Crystal record: C10H12N2Te4 (P-1)

C10H12N2Te4 was built from C10H12N2O4 (P-1) by replacing O by Te.

Method
Our DFT code relaxed the cell in rVV10, with our DFT code's soft PAW datasets, plane waves to 420 eV, Gaussian smearing of 0.02 eV. That geometry also served for the hybrid HSE06+D3(BJ) (VASP).

Computing times, on virtual CPUs of a shared AMD EPYC server
Method | k-points | One run
rVV10 (our DFT code) | 4×3×3 | 58 s on 1 CPU
r2SCAN+D3(BJ) (VASP) | 4×3×3 | not given
DD-r2SCANH (our DFT code) | 2×2×2 | 1.8 min on 1 CPU
HSE06+D3(BJ) (VASP) | 3×2×2 | not given
One run is the wall time to compute the 28-atom cell from scratch, at fixed geometry with those k-points, plus any analysis of its bands, orbitals and charges, which differs between methods. One run of DD-r2SCANH (our DFT code) leaves out the run for its permittivity. Semilocal runs correct the energies, forces and stresses of HSE06+D3(BJ) (VASP) for a coarse k-mesh, and a single run's time leaves them out.

An atom moved by 1.5 Å as the cell relaxed, so its bonds may not be those that it was built with. The cell's proportions changed by 58% as it relaxed. Spin-orbit coupling is left out of the properties listed below, though the crystal holds Te. The formation energy's elemental references include diamond-cubic C. The HSE06+D3(BJ) k-mesh is coarse, which can put its gap about 0.05 eV off.

Structure
Triclinic, P-1 (No. 2), with a = 5.779 Å, b = 8.480 Å, c = 9.057 Å, α = 104.9°, β = 100.4°, γ = 108.0°
H 2i (0.576, 0.221, 0.629), 2i (0.309, 0.566, 0.393), 2i (0.203, 0.826, 0.123), 2i (0.015, 0.309, 0.165), 2i (0.086, 0.046, 0.750), 2i (0.327, 0.062, 0.908)
C 2i (0.729, 0.123, 0.309), 2i (0.259, 0.657, 0.340), 2i (0.128, 0.577, 0.165), 2i (0.114, 0.682, 0.070), 2i (0.011, 0.393, 0.092)
N 2i (0.229, 0.006, 0.788)
Te 2i (0.440, 0.208, 0.235), 2i (0.005, 0.260, 0.538)

Properties
Method | Band gap (eV) | Formation energy (eV/atom) | Volume per atom (Å³) | Harmonic-mean hole mass (m_e)
rVV10 | 1.52 | 0.055 | 13.97 | 1.28
HSE06+D3(BJ) | 2.40 | n/a | n/a | 1.20

In rVV10 the gap is indirect; the valence edge is mainly Te p; the conduction edge is mainly C p and N p. The hybrid DD-r2SCANH in our DFT code disagrees on the band gap, giving 3.06 eV. LMBJ in the program VASP has no result, as it failed a test of convergence. The machine-learned potential MACE-MPA-0+D3(BJ) has no result, as its relaxation didn't settle in 90 steps.

Stability
In rVV10 it is unstable against its elements.